Computed properties of BaSrAg2SbAs (C2/m)

This crystal was built from BaSrAg2Sb2 (P-3m1) by replacing 50% of the Sb by As in an ordered pattern.

Our DFT code relaxed the cell in HSE06, with our DFT code's soft PAW datasets, plane waves to 420 eV, Gaussian smearing of 0.1 eV. That geometry also served for r2SCAN+SOC (our DFT code). A copy was also relaxed with r2SCAN (our DFT code).

Computing times, on virtual CPUs of a shared AMD EPYC server
Method | k-points | One run
HSE06 (our DFT code) | 7×7×7 | 6 min on 16 CPUs
r2SCAN (our DFT code) | 7×7×7 | 2.5 min on 4 CPUs
OFR2 (VASP) | 7×7×7 | not given
r2SCAN+SOC (our DFT code) | 7×7×7 | 3.3 min on 8 CPUs
HISS (our DFT code) | 4×4×4 | 1.8 min on 6 CPUs
One run is the wall time to compute the 12-atom cell from scratch, at fixed geometry with those k-points, plus any analysis of its bands, orbitals and charges, which differs between methods.

The crystal is monoclinic (C2/m). Its primitive cell in extended XYZ format, in Å:
12
Lattice="-4.7136 0 0 0 8.1701 -0.0007 2.3568 -4.0843 -8.8332" pbc="T T T"
Sr -2.357 4.085 -4.417
Sr 0 0 -4.417
Ag -2.357 -1.265 -6.507
Ag 0 2.648 -6.425
Ag 0 5.523 -2.409
Ag -2.357 1.266 -2.327
As -2.357 6.795 -2.286
As -2.357 1.376 -6.548
Sb 0 2.725 -2.273
Sb 0 -2.724 -6.56
Ba 0 8.072 -0.011
Ba 0 0.099 -8.824

Band gap (eV): HSE06 gives 0.57, r2SCAN gives 0.31, r2SCAN+SOC gives 0.25
Formation energy (eV/atom): HSE06 gives −0.894, r2SCAN gives −0.915
Volume per atom (Å³): HSE06 gives 28.35, r2SCAN gives 28.23
Harmonic-mean hole mass (m_e): r2SCAN gives 0.07

Local-orbital AM05 in the program SIESTA disagrees on the band gap, giving 0.00 eV. AM05 in the program VASP disagrees on the band gap, giving 0.00 eV.

At 0 K, the machine-learned potential PET-MAD-S 1.6+D3(BJ) finds no imaginary vibration in a supercell of 48 atoms. Its HSE06 energy of mixing from BaSrAg2Sb2 and BaSrAg2As2 in the P-3m1 structure is +10 meV/atom.